Computed properties of InGaSe3 (R32)

InGaSe3 was modelled from InGaS3 (R32; itself made from In2O3 by substitution) by replacing S by Se.

The geometry is from PBEsol (VASP, 520 eV cutoff) under symmetry constraints. Values from the machine-learned potential MACE-MPA-0 follow a separate relaxation.

Computing times, on virtual CPUs of a shared server
Method | k-points | One run
PBEsol (VASP) | 7×7×7 | not given
r2SCAN+D3(BJ) (GPAW) | 7×7×7 | 7.4 min on 8 CPUs
MACE-MPA-0 | n/a | under 1 s on 1 CPU
One run is the wall time to compute the 10-atom cell from scratch, at fixed geometry with those k-points, plus any analysis of its bands, orbitals and charges, which differs between methods.

The density of states is a broadened average over interpolated bands, and can be 20% or more from the value at the Fermi level itself. The orbitals' densities at the program's own Fermi level add up to more than the PBEsol density of states. Two such values in three are over 10% too low, and some by half.

The crystal is trigonal (R32). Its primitive cell in extended XYZ format, in Å:
10
Lattice="3.3552 1.9372 5.9927 -3.3552 1.9372 5.9927 0 -3.8743 5.9927" pbc="T T T"
Se 1.053 1.825 8.989
Se 1.053 -1.825 8.989
Se -2.107 0 8.989
Se 2.406 0.292 5.993
Se -1.456 1.937 5.993
Se -0.95 -2.229 5.993
Ga 0 0 1.882
Ga 0 0 16.096
In 0 0 7.103
In 0 0 10.875

Method | Formation energy (eV/atom) | Volume per atom (Å³) | Bulk modulus (GPa) | Density of states at E_F (states/eV per atom)
PBEsol | −0.429 | 23.37 | n/a | 0.03
MACE-MPA-0 | −0.405 | 24.32 | 59 | n/a

It has no band gap in PBEsol, and the states at the Fermi level are mainly Se p.

At 0 K, MACE-MPA-0 finds no imaginary vibration in a supercell of 80 atoms.